Relaxed structures: FePtPdCu

In FePtPdCu, one Pt atom in 8 was replaced by Al, Ni or Au. All runs used one cell of 32 atoms, in which the atoms and the lattice relaxed.

Al substituting for Pt in FePtPdCu (I-4m2), 1 in 8, spin-polarized, relaxed in r2SCAN:
{"group": "I-4m2", "cell": {"a": 7.811, "c": 14.217}, "sites": [["Al", "2a", 0, 0, 0], ["Cu", "8i", 0, 0.2451, 0.1258], ["Cu", "8i", 0, 0.2495, 0.6239], ["Fe", "8i", 0, 0.25, 0.3752], ["Fe", "8i", 0, 0.2565, 0.872], ["Pd", "2c", 0, 0.5, 0.25], ["Pd", "2d", 0, 0.5, 0.75], ["Pd", "4e", 0, 0, 0.2503], ["Pd", "8g", 0.2421, 0.2421, 0], ["Pt", "2b", 0, 0, 0.5], ["Pt", "4f", 0, 0.5, 0.0016], ["Pt", "8h", 0.2496, 0.2504, 0.25]]}

Al substituting for Pt in FePtPdCu (I-4m2), 1 in 8, spin-polarized, relaxed in PBEsol:
{"group": "I-4m2", "cell": {"a": 7.702, "c": 14.262}, "sites": [["Al", "2a", 0, 0, 0], ["Cu", "8i", 0, 0.2464, 0.1257], ["Cu", "8i", 0, 0.2495, 0.6242], ["Fe", "8i", 0, 0.2496, 0.3752], ["Fe", "8i", 0, 0.2558, 0.8727], ["Pd", "2c", 0, 0.5, 0.25], ["Pd", "2d", 0, 0.5, 0.75], ["Pd", "4e", 0, 0, 0.2498], ["Pd", "8g", 0.2431, 0.2431, 0], ["Pt", "2b", 0, 0, 0.5], ["Pt", "4f", 0, 0.5, 0.0011], ["Pt", "8h", 0.2497, 0.2503, 0.25]]}

Ni substituting for Pt in FePtPdCu (I-4m2), 1 in 8, spin-polarized, relaxed in r2SCAN:
{"group": "I-4m2", "cell": {"a": 7.857, "c": 13.933}, "sites": [["Cu", "8i", 0, 0.2441, 0.1238], ["Cu", "8i", 0, 0.251, 0.6244], ["Fe", "8i", 0, 0.2456, 0.8762], ["Fe", "8i", 0, 0.2505, 0.3754], ["Ni", "2a", 0, 0, 0], ["Pd", "2c", 0, 0.5, 0.25], ["Pd", "2d", 0, 0.5, 0.75], ["Pd", "4e", 0, 0, 0.2509], ["Pd", "8g", 0.246, 0.246, 0], ["Pt", "2b", 0, 0, 0.5], ["Pt", "4f", 0, 0.5, 0.0006], ["Pt", "8h", 0.2498, 0.2502, 0.25]]}

Ni substituting for Pt in FePtPdCu (I-4m2), 1 in 8, spin-polarized, relaxed in PBEsol:
{"group": "I-4m2", "cell": {"a": 7.733, "c": 14.045}, "sites": [["Cu", "8i", 0, 0.2444, 0.1238], ["Cu", "8i", 0, 0.2508, 0.6244], ["Fe", "8i", 0, 0.2454, 0.8763], ["Fe", "8i", 0, 0.2507, 0.3755], ["Ni", "2a", 0, 0, 0], ["Pd", "2c", 0, 0.5, 0.25], ["Pd", "2d", 0, 0.5, 0.75], ["Pd", "4e", 0, 0, 0.2509], ["Pd", "8g", 0.2461, 0.2461, 0], ["Pt", "2b", 0, 0, 0.5], ["Pt", "4f", 0, 0.5, 0.0004], ["Pt", "8h", 0.2499, 0.2501, 0.25]]}

Au substituting for Pt in FePtPdCu (I-4m2), 1 in 8, spin-polarized, relaxed in r2SCAN:
{"group": "I-4m2", "cell": {"a": 7.893, "c": 14.021}, "sites": [["Au", "2a", 0, 0, 0], ["Cu", "8i", 0, 0.2495, 0.625], ["Cu", "8i", 0, 0.2514, 0.1257], ["Fe", "8i", 0, 0.2499, 0.3748], ["Fe", "8i", 0, 0.2553, 0.8732], ["Pd", "2c", 0, 0.5, 0.25], ["Pd", "2d", 0, 0.5, 0.75], ["Pd", "4e", 0, 0, 0.2491], ["Pd", "8g", 0.2498, 0.2498, 0.5], ["Pt", "2b", 0, 0, 0.5], ["Pt", "4f", 0, 0.5, 0.0005], ["Pt", "8h", 0.2499, 0.2501, 0.25]]}

Au substituting for Pt in FePtPdCu (I-4m2), 1 in 8, spin-polarized, relaxed in PBEsol:
{"group": "I-4m2", "cell": {"a": 7.772, "c": 14.112}, "sites": [["Au", "2a", 0, 0, 0], ["Cu", "8i", 0, 0.2495, 0.6251], ["Cu", "8i", 0, 0.2514, 0.1257], ["Fe", "8i", 0, 0.2499, 0.3747], ["Fe", "8i", 0, 0.2552, 0.8735], ["Pd", "2c", 0, 0.5, 0.25], ["Pd", "2d", 0, 0.5, 0.75], ["Pd", "4e", 0, 0, 0.2491], ["Pd", "8g", 0.2496, 0.2496, 0.5], ["Pt", "2b", 0, 0, 0.5], ["Pt", "4f", 0, 0.5, 0.0005], ["Pt", "8h", 0.2499, 0.2501, 0.25]]}
